Computed properties of Ba6HfSn3O14 (Amm2)

Ba6HfSn3O14 was derived from Ba3Hf2O7 (I4/mmm) by replacing 75% of the Hf by Zr in an ordered pattern, then replacing Zr by Sn.

How was it computed?
r2SCAN: meta-GGA DFT (VASP), gave the structure
HSE06: hybrid DFT (VASP), at the r2SCAN geometry
PBEsol: plane-wave DFT (VASP), relaxed for itself

Computing times, on virtual CPUs of a shared Intel Xeon server
Method | k-points | One run
r2SCAN (VASP) | 4×4×4 | not given
r2SCAN (GPAW) | 4×4×4 | 43 min on 8 CPUs
PBEsol (VASP) | 4×4×4 | not given
r2SCAN-L (VASP) | 4×4×4 | not given
mBJ (VASP) | 4×4×4 | not given
HSE06 (VASP) | 2×2×2 | not given
One run is the wall time to compute the 24-atom cell from scratch, at fixed geometry with those k-points, plus any analysis of its bands, orbitals and charges, which differs between methods.

Where are the atoms?
data_Ba6HfSn3O14
_symmetry_space_group_name_H-M 'Amm2'
_symmetry_Int_Tables_number 38
_cell_length_a 5.871
_cell_length_b 5.871
_cell_length_c 21.635
_cell_angle_alpha 90
_cell_angle_beta 90
_cell_angle_gamma 90
loop_
_atom_site_label
_atom_site_fract_x
_atom_site_fract_y
_atom_site_fract_z
O1 0 0 0.499
O2 0.5 0 0.9998
O3 0 0 0.3082
O4 0.5 0 0.808
O5 0.5 0 0.1924
O6 0 0 0.6915
O7 0.2496 0.2503 0.0954
O8 0.2504 0.2503 0.4047
Ba1 0 0 0.9993
Ba2 0.5 0 0.4993
Ba3 0 0 0.1862
Ba4 0.5 0 0.6862
Ba5 0.5 0 0.3148
Ba6 0 0 0.815
Sn1 0 0 0.4037
Sn2 0.5 0 0.9036
Sn3 0.5 0 0.0965
Hf1 0 0 0.5964

What does the calculation predict?
Method | Band gap (eV) | Formation energy (eV/atom) | Volume per atom (Å³) | Harmonic-mean electron mass (m_e)
r2SCAN | 3.42 | −2.854 | 15.54 | 0.463
HSE06 | 4.37 | n/a | n/a | n/a
PBEsol | 2.77 | −2.681 | 15.32 | 0.450

In r2SCAN the gap is direct; the valence edge is mainly O p; the conduction edge is mainly Sn s and O p.

What is known of its stability?
At 0 K, the machine-learned potential MACE-MPA-0+D3(BJ) finds no imaginary vibration at the zone centre.